Pd6Bi3SbSe4 (Cm)

Pd6Bi3SbSe4 was built from Pd3Bi2Se2 (C2/m) by replacing 25% of the Bi by Sb in an ordered pattern.

How was it computed?
VASP relaxed the cell in PBE, with PBE PAW potentials (Se, Pd, Sb, Bi_d), a 450 eV cutoff, Gaussian smearing of 0.1 eV. A copy was also relaxed with the machine-learned potential PET-OMAD-S.

Computing times, on virtual CPUs of a shared server
Method | k-points | One run
PBE (VASP) | 5×5×5 | 3.6 min on 4 CPUs
r2SCAN (VASP) | 5×5×5 | 2.1 min on 12 CPUs
PET-OMAD-S | n/a | under 1 s on 1 CPU
One run is the wall time to compute the 14-atom cell from scratch, at fixed geometry with those k-points, plus any analysis of its bands, orbitals and charges, which differs between methods.

The density of states is a broadened average over interpolated bands, and can be 20% or more from the value at the Fermi level itself.

Where are the atoms?
data_Pd6Bi3SbSe4
_symmetry_space_group_name_H-M 'Cm'
_symmetry_Int_Tables_number 8
_cell_length_a 11.993
_cell_length_b 8.521
_cell_length_c 8.477
_cell_angle_alpha 90
_cell_angle_beta 133.71
_cell_angle_gamma 90
loop_
_atom_site_label
_atom_site_fract_x
_atom_site_fract_y
_atom_site_fract_z
Se1 0.03 0.2908 0.8195
Se2 0.4691 0.2086 0.1772
Pd1 0.2482 0.2431 0.4956
Pd2 0.0382 0 0.8298
Pd3 0.9783 0 0.1912
Pd4 0.493 0.2078 0.4918
Sb1 0.2508 0 0.2705
Bi1 0.7511 0 0.7333
Bi2 0.2023 0 0.6932
Bi3 0.7987 0 0.3138

What does the calculation predict?
Property | Method and value
Formation energy (eV/atom) | PBE gives −0.364, PET-OMAD-S gives −0.384
Volume per atom (Å³) | PBE gives 22.36, PET-OMAD-S gives 20.99
Bulk modulus (GPa) | PET-OMAD-S gives 69
Density of states within 0.4 eV of E_F (states/eV per atom) | PBE gives 0.34

It has no band gap in PBE, and the states at the Fermi level are mainly Pd d and Bi p.

What is known of its stability?
At 0 K, PET-OMAD-S finds no imaginary vibration at the zone centre. Its PBE energy of mixing from Pd3Bi2Se2 and Pd3Sb2Se2 in the C2/m structure is −7 meV/atom.